Relaxed structures: Ti2CS

In Ti2CS, every Ti atom was replaced by Ga, Nb or Ir. Each began in the structure of Ti2CS, and the atoms and the lattice relaxed within its symmetry.

Ga2CS (P63/mmc), unstable to distortion according to a learned potential, relaxed in r2SCAN:
{"group": "P6_3/mmc", "cell": {"a": 3.29, "c": 11.187}, "sites": [["C", "2a", 0, 0, 0], ["Ga", "4f", "1/3", "2/3", 0.0966], ["S", "2d", "1/3", "2/3", 0.75]]}

Ir2CS (P63/mmc), unstable to distortion according to a learned potential, relaxed in r2SCAN:
{"group": "P6_3/mmc", "cell": {"a": 3.344, "c": 10.657}, "sites": [["C", "2a", 0, 0, 0], ["Ir", "4f", "1/3", "2/3", 0.0933], ["S", "2d", "1/3", "2/3", 0.75]]}

Ga2CS (P63/mmc), held on the lattice of Ti2CS, relaxed in PBEsol:
{"group": "P6_3/mmc", "cell": {"a": 3.165, "c": 11.146}, "sites": [["C", "2a", 0, 0, 0], ["Ga", "4f", "1/3", "2/3", 0.0972], ["S", "2d", "1/3", "2/3", 0.75]]}

Ga2CS (P63/mmc), held on the lattice of Ti2CS, relaxed in r2SCAN:
{"group": "P6_3/mmc", "cell": {"a": 3.202, "c": 11.225}, "sites": [["C", "2a", 0, 0, 0], ["Ga", "4f", "1/3", "2/3", 0.0966], ["S", "2d", "1/3", "2/3", 0.75]]}
